Relaxed structures: SiC

The amount of B in SiC was varied, by putting it in place of one C atom (site 1 of 3) in cells of 48 and 12 atoms. In each cell the atoms and the lattice relaxed.

B substituting for C (site 1 of 3) in SiC (P63mc), 4.17% B, relaxed in PBE (VASP):
{"group": "P3m1", "cell": {"a": 6.2, "c": 15.274}, "sites": [["B", "1a", 0, 0, 0.1233], ["C", "1a", 0, 0, 0.6256], ["C", "1b", "1/3", "2/3", 0.4606], ["C", "1b", "1/3", "2/3", 0.7896], ["C", "1c", "2/3", "1/3", 0.2921], ["C", "1c", "2/3", "1/3", 0.9584], ["C", "3d", 0.1681, 0.3363, 0.2944], ["C", "3d", 0.1682, 0.3364, 0.9557], ["C", "3d", 0.3336, 0.1668, 0.7913], ["C", "3d", 0.3336, 0.1668, 0.4589], ["C", "3d", 0.5, 0.0001, 0.1252], ["C", "3d", 0.5003, 0.0006, 0.6255], ["Si", "1a", 0, 0, 0.5007], ["Si", "1a", 0, 0, 0.9959], ["Si", "1b", "1/3", "2/3", 0.3371], ["Si", "1b", "1/3", "2/3", 0.666], ["Si", "1c", "2/3", "1/3", 0.1672], ["Si", "1c", "2/3", "1/3", 0.8332], ["Si", "3d", 0.0012, 0.5006, 0.9993], ["Si", "3d", 0.1675, 0.335, 0.8319], ["Si", "3d", 0.1699, 0.3398, 0.1703], ["Si", "3d", 0.3336, 0.1668, 0.667], ["Si", "3d", 0.3338, 0.1669, 0.3345], ["Si", "3d", 0.5003, 0.0006, 0.5011]]}

B substituting for C (site 1 of 3) in SiC (P63mc), 16.7% B, relaxed in PBE (VASP):
12
Lattice="1.5522 -2.6885 0 -3.1044 0 0 0 0 -15.6014" pbc="T T T"
Si 0 0 -15.457
C -1.552 -0.896 -14.805
Si -1.552 -0.896 -12.917
C 0 -1.792 -12.279
Si 0 -1.792 -10.39
C 0 0 -9.753
Si 0 0 -7.859
C 0 -1.792 -7.215
Si 0 -1.792 -5.327
C -1.552 -0.896 -4.69
Si -1.552 -0.896 -2.803
B 0 0 -1.873
